Crystal record: Au3In2Bi (C2/m)

This crystal was derived from Au3In2Sn (C2; itself made from Au5Sn by substitution) by replacing Sn by Bi.

How was it computed?
We optimised the atoms and lattice with plane-wave PBE in VASP, keeping the symmetry. For comparison we relaxed it with the machine-learned potential PET-OMAD-S.

Computing times, on virtual CPUs of a shared server
Method | k-points | One run
PBE (VASP) | 8×8×6 | 3.1 min on 2 CPUs
PET-OMAD-S | n/a | under 1 s on 1 CPU
One run is the wall time to compute the 6-atom cell from scratch, at fixed geometry with those k-points, plus any analysis of its bands, orbitals and charges, which differs between methods.

The density of states is a broadened average over interpolated bands, and can be 20% or more from the value at the Fermi level itself. The k-mesh alone can make changes of about 3% in the density of states, so its trend here is hardly resolved.

Where are the atoms?
data_Au3In2Bi
_symmetry_space_group_name_H-M 'C2/m'
_symmetry_Int_Tables_number 12
_cell_length_a 9.02
_cell_length_b 5.387
_cell_length_c 5.917
_cell_angle_alpha 90
_cell_angle_beta 99.5
_cell_angle_gamma 90
loop_
_atom_site_label
_atom_site_fract_x
_atom_site_fract_y
_atom_site_fract_z
In1 0.3329 0 0.5091
Bi1 0 0 0
Au1 0.3362 0 0.0065
Au2 0 0 0.5

What does the calculation predict?
Method | Formation energy (eV/atom) | Volume per atom (Å³) | Density of states at E_F (states/eV per atom)
PBE | −0.050 | 23.63 | 0.41
PET-OMAD-S | −0.036 | 21.65 | n/a

It has no band gap in PBE.

What is known of its stability?
At 0 K, PET-OMAD-S finds almost no stiffness against one strain.